Sr2HfSiO6 (Fm-3m)

Sr2HfSiO6 was built from SrGeO3 (Pm-3m) by replacing 50% of the Ge by Hf in an ordered pattern, then replacing Ge by Si.

Method
The geometry is from r2SCAN (our DFT code, 500 eV cutoff) under symmetry constraints. Single-point runs followed with the hybrid HSE06 (VASP). Values from PBEsol (our DFT code) follow a separate relaxation.

Computing times, on virtual CPUs of a shared Intel Xeon (Granite Rapids) server
Method | k-points | One run
r2SCAN (our DFT code) | 7×7×7 | 23 s on 1 CPU
PBEsol (our DFT code) | 7×7×7 | 11 s on 1 CPU
r2SCAN+D3(BJ)-ATM (our DFT code) | 7×7×7 | 16 s on 1 CPU
HSE06 (VASP) | 4×4×4 | not given
One run is the wall time to compute the 10-atom cell from scratch, at fixed geometry with those k-points, plus any analysis of its bands, orbitals and charges, which differs between methods.

Structure
The crystal is cubic (Fm-3m). Its primitive cell in JSON:
{"lattice_angstrom": [[3.8696, 0.0, 3.8696], [0.0, 3.8696, 3.8696], [0.0, -3.8696, 3.8696]], "species": ["O", "O", "O", "O", "O", "O", "Hf", "Si", "Sr", "Sr"], "fractional": [[0.5, 0.9833, 0.4833], [0.5, 0.5167, 0.0167], [0.5, 0.9833, 0.0167], [0.5, 0.5167, 0.4833], [0.9666, 0.5167, 0.0167], [0.0334, 0.9833, 0.4833], [0.5, 0.25, 0.75], [0.5, 0.75, 0.25], [0.0, 0.0, 0.0], [0.0, 0.5, 0.5]]}

Hf has 6 O at 2.06 Å; Si has 6 O at 1.81 Å.

Properties
Band gap (eV): r2SCAN gives 4.91, HSE06 gives 5.93, PBEsol gives 4.29
Formation energy (eV/atom): r2SCAN gives −3.383, PBEsol gives −3.212
Volume per atom (Å³): r2SCAN gives 11.59, PBEsol gives 11.51
Mean static permittivity: r2SCAN gives 21.1, PBEsol gives 22.9
Bulk modulus (GPa): PBEsol gives 197
Harmonic-mean electron mass (m_e): r2SCAN gives 0.735, PBEsol gives 0.678

In r2SCAN the gap is direct; the valence edge is mainly O p; the conduction edge is mainly Hf d.

Stability
At 0 K, r2SCAN finds no imaginary vibration at the zone centre.